Orthorhombic W2RuPt from first principles

This crystal was derived from Mo2RuPt (Pmm2; itself made from MoIr by substitution) by replacing Mo by W.

How was it computed?
The geometry is from PBEsol (420 eV cutoff) under symmetry constraints. Values from the machine-learned potential PET-OMat-S follow a separate relaxation.

Computing times, on virtual CPUs of a shared Intel Xeon (Granite Rapids) server
Method | k-points | One run
PBEsol | 14×9×8 | 2.6 min on 1 CPU
r2SCAN | 14×9×8 | 2 min on 1 CPU
PET-OMat-S | n/a | under 1 s on 1 CPU
One run is the wall time to compute the 4-atom cell from scratch, at fixed geometry with those k-points, plus any analysis of its bands, orbitals and charges, which differs between methods.

The plasma energy is the unscreened one, from the bands' slopes on the Fermi surface, which was sampled on a fine grid of its own, and not on the k-mesh. It is not the plasmon's energy, which is shifted by transitions between bands. Among metals that have been measured, Drude fits to optical data mostly come within 10% of such values for simple and noble metals. They are up to about 40% lower for transition metals and their compounds, and lower still for strongly correlated ones. The mean over directions is a root mean square. Spin-orbit coupling can matter with Pt and W: in tests on metals with 5d elements, it lowered the plasma energy by 5% typically and 17% at most. The resistivity is only the part that phonons cause in a perfect, ordered crystal, by the Boltzmann equation with harmonic phonons and no thermal expansion. In tests, half of 39 compounds measured 1.2 to 2 times PBEsol's, in part from their defects. A third measured more, carbides often several times as much, and a few somewhat less. Spin-orbit coupling is left out, and can matter with Pt or W: in tests with Ta, W, Re, Ir and Pt, leaving it out put the resistivity 4 to 36% low. The mean over directions is the inverse of the mean conductivity, and is near a polycrystal's value.

Where are the atoms?
{"space_group": "Pmm2 (No. 25)", "abc_angstrom": [2.759, 4.443, 4.817], "angles": [90, 90, 90], "sites": [["W", "1a", 0, 0, 0.1688], ["W", "1b", 0, 0.5, 0.8271], ["Ru", "1c", 0.5, 0, 0.6764], ["Pt", "1d", 0.5, 0.5, 0.3277]]}

What is known of its stability?
At 0 K, PBEsol finds no imaginary vibration in a supercell of 144 atoms.

What does the calculation predict?
Property | Method and value
Formation energy (eV/atom) | PBEsol gives −0.130, PET-OMat-S gives −0.116
Volume per atom (Å³) | PBEsol gives 14.77, PET-OMat-S gives 15.26
Resistivity from phonons at 300 K (mean over directions), in μΩ cm | PBEsol gives 21.0
Drude plasma energy (mean over directions), in eV | PBEsol gives 5.55

It has no band gap in PBEsol, and the states at the Fermi level are mainly W d and Ru d.